Relaxed structures: SnSiO4

Biaxial strain was applied to SnSiO4 in the (001) plane. Positive strain is tensile. Indices refer to the conventional cell of the ordered crystal (Cmmm). On the tetragonal axes of the simpler crystal in which Si and Sn aren't told apart, (001) is of the type {001}. The atoms and the rest of the lattice relaxed, so that the only stress is the imposed one.

SnSiO4 (Cmmm), -0.5% biaxial strain in the (001) plane, relaxed in PBEsol (GPAW):
{"group": "Cmmm", "cell": {"a": 6.247, "b": 6.404, "c": 2.967}, "sites": [["O", "4g", 0.2182, 0.5, 0], ["O", "4j", 0, 0.1779, 0.5], ["Si", "2a", 0, 0, 0], ["Sn", "2c", 0, 0.5, 0.5]]}

SnSiO4 (Cmmm), -1.5% biaxial strain in the (001) plane, relaxed in PBEsol (GPAW):
{"group": "Cmmm", "cell": {"a": 6.184, "b": 6.339, "c": 2.988}, "sites": [["O", "4g", 0.2182, 0.5, 0], ["O", "4j", 0, 0.1783, 0.5], ["Si", "2a", 0, 0, 0], ["Sn", "2c", 0, 0.5, 0.5]]}

SnSiO4 (Cmmm), -1.5% biaxial strain in the (001) plane, other dimensions held, relaxed in PBEsol (GPAW):
{"group": "Cmmm", "cell": {"a": 6.184, "b": 6.339, "c": 2.956}, "sites": [["O", "4g", 0.2185, 0.5, 0], ["O", "4j", 0, 0.1784, 0.5], ["Si", "2a", 0, 0, 0], ["Sn", "2c", 0, 0.5, 0.5]]}
